Relaxed structures: AgSe

Films of AgSe with (110) faces were cut to different thicknesses. Each has the bulk's composition, and bare surfaces. The in-plane lattice was held at the bulk's, and all atoms relaxed.

The (110) surface of AgSe (F-43m), 6.3 Å film, relaxed in PBE:
6
Lattice="4.218 0 0 0 5.9651 0 0 0 17.2169" pbc="T T F"
Se 0 1.519 6.32
Ag 2.109 2.702 7
Ag 0 0.305 8.608
Se 2.109 4.674 8.608
Ag 2.109 2.702 10.216
Se 0 1.519 10.897

The (110) surface of AgSe (F-43m), 10.5 Å film, relaxed in PBE:
10
Lattice="4.218 0 0 0 5.9651 0 0 0 21.4338" pbc="T T F"
Se 0 1.53 6.293
Ag 2.109 2.609 7.154
Ag 0 0.182 8.46
Se 2.109 4.614 8.693
Se 0 1.48 10.717
Ag 2.109 3.018 10.717
Se 2.109 4.614 12.741
Ag 0 0.182 12.974
Ag 2.109 2.609 14.28
Se 0 1.53 15.141

The (110) surface of AgSe (F-43m), 14.8 Å film, relaxed in PBE:
14
Lattice="4.218 0 0 0 5.9651 0 0 0 25.6507" pbc="T T F"
Se 0 1.541 6.317
Ag 2.109 2.635 7.168
Ag 0 0.114 8.419
Se 2.109 4.597 8.755
Se 0 1.482 10.675
Ag 2.109 2.977 10.785
Ag 0 0.078 12.825
Se 2.109 4.546 12.825
Ag 2.109 2.977 14.866
Se 0 1.482 14.976
Se 2.109 4.597 16.896
Ag 0 0.114 17.232
Ag 2.109 2.635 18.482
Se 0 1.541 19.334

The (110) surface of AgSe (F-43m), 19.0 Å film, relaxed in PBE:
18
Lattice="4.218 0 0 0 5.9651 0 0 0 29.8676" pbc="T T F"
Se 0 1.574 6.309
Ag 2.109 2.662 7.144
Ag 0 0.132 8.404
Se 2.109 4.602 8.745
Se 0 1.472 10.669
Ag 2.109 2.986 10.785
Ag 0 0.018 12.775
Se 2.109 4.496 12.864
Se 0 1.453 14.934
Ag 2.109 2.932 14.934
Se 2.109 4.496 17.003
Ag 0 0.018 17.092
Ag 2.109 2.986 19.083
Se 0 1.472 19.199
Se 2.109 4.602 21.122
Ag 0 0.132 21.464
Ag 2.109 2.662 22.724
Se 0 1.574 23.559
